Relaxed structures: Pb2BiTaO6

Biaxial strain was applied to Pb2BiTaO6 in the (001) plane. Positive strain is tensile. Indices refer to the conventional cell of the ordered crystal (Amm2). The atoms and the rest of the lattice relaxed, so that the only stress is the imposed one.

Pb2BiTaO6 (Amm2), -1% biaxial strain in the (001) plane, relaxed in PBEsol (VASP):
{"group": "Amm2", "cell": {"a": 7.986, "b": 6.267, "c": 6.635}, "sites": [["Bi", "2b", 0.5, 0, 0.4988], ["O", "4c", 0.22, 0, 0.5857], ["O", "4d", 0, 0.2353, 0.3064], ["O", "4e", 0.5, 0.2099, 0.8026], ["Pb", "4c", 0.2665, 0, 0.9258], ["Ta", "2a", 0, 0, 0.4743]]}

Pb2BiTaO6 (Amm2), -0.5% biaxial strain in the (001) plane, relaxed in PBEsol (VASP):
{"group": "Amm2", "cell": {"a": 8.026, "b": 6.299, "c": 6.575}, "sites": [["Bi", "2b", 0.5, 0, 0.4986], ["O", "4c", 0.2203, 0, 0.5848], ["O", "4d", 0, 0.2342, 0.305], ["O", "4e", 0.5, 0.2082, 0.8033], ["Pb", "4c", 0.2671, 0, 0.9274], ["Ta", "2a", 0, 0, 0.4745]]}

Pb2BiTaO6 (Amm2), +0.5% biaxial strain in the (001) plane, relaxed in PBEsol (VASP):
{"group": "Amm2", "cell": {"a": 8.107, "b": 6.362, "c": 6.46}, "sites": [["Bi", "2b", 0.5, 0, 0.4979], ["O", "4c", 0.2207, 0, 0.5831], ["O", "4d", 0, 0.2319, 0.3022], ["O", "4e", 0.5, 0.2051, 0.8047], ["Pb", "4c", 0.2685, 0, 0.9306], ["Ta", "2a", 0, 0, 0.4748]]}

Pb2BiTaO6 (Amm2), +1% biaxial strain in the (001) plane, relaxed in PBEsol (VASP):
{"group": "Amm2", "cell": {"a": 8.147, "b": 6.394, "c": 6.405}, "sites": [["Bi", "2b", 0.5, 0, 0.4974], ["O", "4c", 0.2209, 0, 0.5824], ["O", "4d", 0, 0.2307, 0.3008], ["O", "4e", 0.5, 0.2036, 0.8055], ["Pb", "4c", 0.2693, 0, 0.9322], ["Ta", "2a", 0, 0, 0.475]]}

Pb2BiTaO6 (Amm2), +1% biaxial strain in the (001) plane, other dimensions held, relaxed in PBEsol (VASP):
{"group": "Amm2", "cell": {"a": 8.147, "b": 6.394, "c": 6.517}, "sites": [["Bi", "2b", 0.5, 0, 0.4988], ["O", "4c", 0.2203, 0, 0.5828], ["O", "4d", 0, 0.2305, 0.3045], ["O", "4e", 0.5, 0.2058, 0.8055], ["Pb", "4c", 0.269, 0, 0.9272], ["Ta", "2a", 0, 0, 0.4751]]}
